Crystal record: Sc4CoNi3Ga8 (Cm)

Sc4CoNi3Ga8 was derived from BaNiGa2 (Cmcm) by replacing 25% of the Ni by Co in an ordered pattern, then replacing Ba by Sc.

r2SCAN: meta-GGA DFT, gave the structure
HSE06: hybrid DFT, relaxed for itself
SevenNet-l3i5: machine-learned potential, relaxed for itself

Computing times, on virtual CPUs of a shared AMD EPYC server
Method | k-points | One run
r2SCAN | 5×5×5 | 2.8 min on 1 CPU
r2SCAN+rVV10 | 5×5×5 | 2.1 min on 1 CPU
HSEsol | 5×5×5 | 2 min on 8 CPUs
HSE06 | 5×5×5 | 2 min on 8 CPUs
SevenNet-l3i5 | n/a | under 1 s on 1 CPU
One run is the wall time to compute the 16-atom cell from scratch, at fixed geometry with those k-points, plus any analysis of its bands, orbitals and charges, which differs between methods.

The cell's proportions changed by 23% as it relaxed. The properties listed below are for a state with no moment on Co or Ni. HSE06 tends to make a metal's bands too wide and its moments too large, so a GGA is often nearer to measurement. The density of states is a broadened average over interpolated bands, and can be 20% or more from the value at the Fermi level itself.

Method | Formation energy (eV/atom) | Volume per atom (Å³) | Density of states within 0.4 eV of E_F (states/eV per atom)
r2SCAN | −0.653 | 15.29 | 0.48
HSE06 | −0.647 | 15.40 | 0.38
SevenNet-l3i5 | −0.633 | 15.68 | n/a

It has no band gap in r2SCAN, and the states at the Fermi level are mainly Sc d and Ga p. It has none in HSEsol or HSE06 either.

The crystal is monoclinic (Cm). Its primitive cell in fractional coordinates:
a, b, c = 5.149, 8.002, 7.584 Å; α, β, γ = 121.84°, 78.19°, 112.83°
Co 0.5868 0.2706 0.75
Ni 0.5862 0.7722 0.75
Ni 0.4142 0.728 0.249
Ni 0.4142 0.229 0.251
Ga 0.7219 0.1568 0.9496
Ga 0.7214 0.6526 0.9483
Ga 0.2776 0.8454 0.0512
Ga 0.2802 0.3446 0.0497
Ga 0.2802 0.045 0.4503
Ga 0.2776 0.5442 0.4488
Ga 0.7219 0.9572 0.5504
Ga 0.7214 0.4543 0.5517
Sc 0.1515 0.9141 0.75
Sc 0.143 0.4103 0.75
Sc 0.8511 0.0872 0.2489
Sc 0.8511 0.5883 0.2511